Relaxed structures: HfTi5Sn4

Biaxial strain was applied to HfTi5Sn4 in the (001) plane. Positive strain is tensile. The atoms and the rest of the lattice relaxed, so that the only stress is the imposed one.

HfTi5Sn4 (P4/m), relaxed in PBEsol (VASP):
{"group": "P4/m", "cell": {"a": 7.356, "c": 3.557}, "sites": [["Hf", "1c", 0.5, 0.5, 0], ["Sn", "4j", 0.1323, 0.3559, 0], ["Ti", "1a", 0, 0, 0], ["Ti", "4k", 0.1683, 0.6595, 0.5]]}

HfTi5Sn4 (P4/m), -0.75% biaxial strain in the (001) plane, relaxed in r2SCAN (VASP):
{"group": "P4/m", "cell": {"a": 7.342, "c": 3.646}, "sites": [["Hf", "1c", 0.5, 0.5, 0], ["Sn", "4j", 0.1328, 0.3562, 0], ["Ti", "1a", 0, 0, 0], ["Ti", "4k", 0.1677, 0.6603, 0.5]]}

HfTi5Sn4 (P4/m), -0.75% biaxial strain in the (001) plane, relaxed in PBEsol (VASP):
{"group": "P4/m", "cell": {"a": 7.301, "c": 3.585}, "sites": [["Hf", "1c", 0.5, 0.5, 0], ["Sn", "4j", 0.1322, 0.3558, 0], ["Ti", "1a", 0, 0, 0], ["Ti", "4k", 0.1685, 0.6598, 0.5]]}

HfTi5Sn4 (P4/m), +0.75% biaxial strain in the (001) plane, relaxed in r2SCAN (VASP):
{"group": "P4/m", "cell": {"a": 7.453, "c": 3.584}, "sites": [["Hf", "1c", 0.5, 0.5, 0], ["Sn", "4j", 0.1329, 0.3565, 0], ["Ti", "1a", 0, 0, 0], ["Ti", "4k", 0.1673, 0.6599, 0.5]]}

HfTi5Sn4 (P4/m), +0.75% biaxial strain in the (001) plane, relaxed in PBEsol (VASP):
{"group": "P4/m", "cell": {"a": 7.411, "c": 3.534}, "sites": [["Hf", "1c", 0.5, 0.5, 0], ["Sn", "4j", 0.1324, 0.3558, 0], ["Ti", "1a", 0, 0, 0], ["Ti", "4k", 0.1681, 0.659, 0.5]]}

HfTi5Sn4 (P4/m), +1.5% biaxial strain in the (001) plane, relaxed in r2SCAN (VASP):
{"group": "P4/m", "cell": {"a": 7.509, "c": 3.561}, "sites": [["Hf", "1c", 0.5, 0.5, 0], ["Sn", "4j", 0.1331, 0.3565, 0], ["Ti", "1a", 0, 0, 0], ["Ti", "4k", 0.1671, 0.6594, 0.5]]}

HfTi5Sn4 (P4/m), +1.5% biaxial strain in the (001) plane, relaxed in PBEsol (VASP):
{"group": "P4/m", "cell": {"a": 7.466, "c": 3.511}, "sites": [["Hf", "1c", 0.5, 0.5, 0], ["Sn", "4j", 0.1325, 0.3557, 0], ["Ti", "1a", 0, 0, 0], ["Ti", "4k", 0.1679, 0.6585, 0.5]]}

HfTi5Sn4 (P4/m), +1.5% biaxial strain in the (001) plane, other dimensions held, relaxed in r2SCAN (VASP):
{"group": "P4/m", "cell": {"a": 7.509, "c": 3.612}, "sites": [["Hf", "1c", 0.5, 0.5, 0], ["Sn", "4j", 0.1333, 0.3563, 0], ["Ti", "1a", 0, 0, 0], ["Ti", "4k", 0.1671, 0.6593, 0.5]]}

HfTi5Sn4 (P4/m), +1.5% biaxial strain in the (001) plane, other dimensions held, relaxed in PBEsol (VASP):
{"group": "P4/m", "cell": {"a": 7.466, "c": 3.558}, "sites": [["Hf", "1c", 0.5, 0.5, 0], ["Sn", "4j", 0.1327, 0.3557, 0], ["Ti", "1a", 0, 0, 0], ["Ti", "4k", 0.1679, 0.6586, 0.5]]}
